Relaxed structures: Au3CuSn4

Biaxial strain was applied to Au3CuSn4 in the (001) plane. Positive strain is tensile. Indices refer to the conventional cell of the ordered crystal (C2/m). On the hexagonal axes of the simpler crystal in which Cu and Au aren't told apart, (001) is of the type {10-11}. The atoms and the rest of the lattice relaxed, so that the only stress is the imposed one.

Au3CuSn4 (C2/m), relaxed in LDA (SIESTA):
{"group": "C2/m", "cell": {"a": 12.961, "b": 4.255, "c": 7.334, "beta": 124.29}, "sites": [["Au", "2a", 0, 0, 0], ["Au", "4i", 0.2417, 0.5, 0.7311], ["Cu", "2d", 0, 0.5, 0.5], ["Sn", "4i", 0.113, 0, 0.4527], ["Sn", "4i", 0.1259, 0.5, 0.9567]]}

Au3CuSn4 (C2/m), -1% biaxial strain in the (001) plane, relaxed in PBE (VASP):
{"group": "C2/m", "cell": {"a": 13.173, "b": 4.341, "c": 7.596, "beta": 123.95}, "sites": [["Au", "2a", 0, 0, 0], ["Au", "4i", 0.2408, 0.5, 0.7301], ["Cu", "2d", 0, 0.5, 0.5], ["Sn", "4i", 0.1139, 0, 0.4502], ["Sn", "4i", 0.1263, 0.5, 0.9564]]}

Au3CuSn4 (C2/m), -1% biaxial strain in the (001) plane, relaxed in LDA (SIESTA):
{"group": "C2/m", "cell": {"a": 12.831, "b": 4.212, "c": 7.379, "beta": 123.79}, "sites": [["Au", "2a", 0, 0, 0], ["Au", "4i", 0.2415, 0.5, 0.7303], ["Cu", "2d", 0, 0.5, 0.5], ["Sn", "4i", 0.1126, 0, 0.4495], ["Sn", "4i", 0.1263, 0.5, 0.9553]]}

Au3CuSn4 (C2/m), -2% biaxial strain in the (001) plane, relaxed in PBE (VASP):
{"group": "C2/m", "cell": {"a": 13.04, "b": 4.298, "c": 7.648, "beta": 123.45}, "sites": [["Au", "2a", 0, 0, 0], ["Au", "4i", 0.2407, 0.5, 0.73], ["Cu", "2d", 0, 0.5, 0.5], ["Sn", "4i", 0.1137, 0, 0.4476], ["Sn", "4i", 0.1265, 0.5, 0.9549]]}

Au3CuSn4 (C2/m), -2% biaxial strain in the (001) plane, relaxed in LDA (SIESTA):
{"group": "C2/m", "cell": {"a": 12.701, "b": 4.169, "c": 7.439, "beta": 123.39}, "sites": [["Au", "2a", 0, 0, 0], ["Au", "4i", 0.2412, 0.5, 0.73], ["Cu", "2d", 0, 0.5, 0.5], ["Sn", "4i", 0.1122, 0, 0.4463], ["Sn", "4i", 0.1267, 0.5, 0.9538]]}

Au3CuSn4 (C2/m), -3% biaxial strain in the (001) plane, relaxed in PBE (VASP):
{"group": "C2/m", "cell": {"a": 12.907, "b": 4.254, "c": 7.707, "beta": 122.92}, "sites": [["Au", "2a", 0, 0, 0], ["Au", "4i", 0.2408, 0.5, 0.7299], ["Cu", "2d", 0, 0.5, 0.5], ["Sn", "4i", 0.1133, 0, 0.445], ["Sn", "4i", 0.1266, 0.5, 0.9526]]}

Au3CuSn4 (C2/m), -3% biaxial strain in the (001) plane, relaxed in LDA (SIESTA):
{"group": "C2/m", "cell": {"a": 12.572, "b": 4.127, "c": 7.513, "beta": 122.99}, "sites": [["Au", "2a", 0, 0, 0], ["Au", "4i", 0.2412, 0.5, 0.7299], ["Cu", "2d", 0, 0.5, 0.5], ["Sn", "4i", 0.1118, 0, 0.4431], ["Sn", "4i", 0.1269, 0.5, 0.9514]]}

Au3CuSn4 (C2/m), -3% biaxial strain in the (001) plane, other dimensions held, relaxed in PBE (VASP):
{"group": "C2/m", "cell": {"a": 12.907, "b": 4.254, "c": 7.477, "beta": 123.65}, "sites": [["Au", "2a", 0, 0, 0], ["Au", "4i", 0.2414, 0.5, 0.7292], ["Cu", "2d", 0, 0.5, 0.5], ["Sn", "4i", 0.1124, 0, 0.4487], ["Sn", "4i", 0.1266, 0.5, 0.9552]]}

Au3CuSn4 (C2/m), -3% biaxial strain in the (001) plane, other dimensions held, relaxed in LDA (SIESTA):
{"group": "C2/m", "cell": {"a": 12.572, "b": 4.127, "c": 7.264, "beta": 123.46}, "sites": [["Au", "2a", 0, 0, 0], ["Au", "4i", 0.2418, 0.5, 0.7293], ["Cu", "2d", 0, 0.5, 0.5], ["Sn", "4i", 0.1112, 0, 0.448], ["Sn", "4i", 0.1268, 0.5, 0.9545]]}
